Monoclinic BiAsSb6Se12 from first principles

This crystal was modelled from BiSb3Se6 (R3m; itself made from BiSb3Te6 by substitution) by replacing 50% of the Bi by As in an ordered pattern.

We optimised the atoms and lattice with plane-wave PBE+D3(BJ) in VASP, keeping the symmetry. We then ran the hybrid HSE06 (VASP) on the result. For comparison we relaxed it with the machine-learned potential MACE-MPA-0+D3(BJ).

Computing times, on virtual CPUs of a shared server
Method | k-points | One run
PBE+D3(BJ) (VASP) | 6×3×1 | 6.7 min on 1 CPU
r2SCAN+D3(BJ) (VASP) | 6×3×1 | 7 min on 4 CPUs
HSE06 (VASP) | 3×2×1 | 5.8 min on 6 CPUs
MACE-MPA-0+D3(BJ) | n/a | under 1 s on 1 CPU
One run is the wall time to compute the 20-atom cell from scratch, at fixed geometry with those k-points, plus any analysis of its bands, orbitals and charges, which differs between methods.

The HSE06 k-mesh misses a band edge, which was reached by a step of 0.10 eV along the PBE+D3(BJ) bands. Spin-orbit coupling is left out of the properties listed below, though the crystal holds Bi.

The crystal is monoclinic (Pm). Its primitive cell in POSCAR format:
BiAsSb6Se12
1.0
4.0061 0 0
0 -6.9601 -0.0021
0 2.3144 -18.6638
Se Sb As Bi
12 6 1 1
Direct
0.5 0.1064 0.8171
0 0.6056 0.8137
0 0.1021 0.3161
0.5 0.6104 0.3196
0 0.9201 0.6823
0.5 0.3651 0.6776
0.5 0.8962 0.1834
0 0.3963 0.1836
0 0.0009 0.999
0.5 0.5015 0.9999
0.5 0.0109 0.5041
0 0.4911 0.499
0 0.7001 0.1001
0.5 0.2012 0.0992
0 0.301 0.901
0.5 0.8002 0.8986
0 0.8027 0.4065
0.5 0.2993 0.3978
0 0.1908 0.6043
0.5 0.6981 0.597

Property | Method and value
Band gap (eV) | HSE06 gives 0.16
Formation energy (eV/atom) | PBE+D3(BJ) gives −0.267, MACE-MPA-0+D3(BJ) gives −0.300
Volume per atom (Å³) | PBE+D3(BJ) gives 26.02, MACE-MPA-0+D3(BJ) gives 26.00
Bulk modulus (GPa) | MACE-MPA-0+D3(BJ) gives 36

At 0 K, MACE-MPA-0+D3(BJ) finds no imaginary vibration in a supercell of 80 atoms.